Trigonal Cs2CdPbBr3Cl3 from first principles

Cs2CdPbBr3Cl3 was built from CsPbF3 (Pm-3m) by making a 1 + 1 superlattice of Pb and Cd (111) planes, then replacing F by Br, then making a 2 + 2 superlattice of Br and Cl (111) planes.

Method
We optimised the atoms and lattice with plane-wave PBEsol in VASP, keeping the symmetry. We then ran the hybrid PBE0@PBE (GPAW) on the result. For comparison we relaxed it with the machine-learned potential PET-OMAD-S.

Computing times, on virtual CPUs of a shared server
Method | k-points | One run
PBEsol (VASP) | 3×3×3 | not given
PBE0@PBE (GPAW) | 2×2×2 | 6.1 min on 8 CPUs
PET-OMAD-S | n/a | under 1 s on 1 CPU
One run is the wall time to compute the 20-atom cell from scratch, at fixed geometry with those k-points, plus any analysis of its bands, orbitals and charges, which differs between methods.

Spin-orbit coupling is left out of the properties listed below, though the crystal holds Pb. The formation energy's elemental references include the Br2 molecule.

Structure
data_Cs2CdPbBr3Cl3
_symmetry_space_group_name_H-M 'R-3m'
_symmetry_Int_Tables_number 166
_cell_length_a 7.837
_cell_length_b 7.837
_cell_length_c 38.318
_cell_angle_alpha 90
_cell_angle_beta 90
_cell_angle_gamma 120
loop_
_atom_site_label
_atom_site_fract_x
_atom_site_fract_y
_atom_site_fract_z
Cl1 0.0166 0.5083 0.128
Br1 0.3256 0.1628 0.0417
Cs1 0 0 0.3769
Cs2 0 0 0.1261
Cd1 0 0 0
Cd2 0 0 0.5
Pb1 0 0 0.2448

Properties
Property | PBEsol | PBE0@PBE | PET-OMAD-S
Band gap (eV) | 1.97 | 3.59 | n/a
Formation energy (eV/atom) | −1.463 | n/a | −1.457
Volume per atom (Å³) | 33.97 | n/a | 33.94
Harmonic-mean hole mass (m_e) | 0.55 | n/a | n/a

In PBEsol the gap is nearly direct in this ordered cell; the valence edge is mainly Br p and Cl p; the conduction edge is mainly Pb p and Cd s.

Stability
At 0 K, PET-OMAD-S finds it unstable, with imaginary vibration at the zone centre (down to 35i cm⁻¹).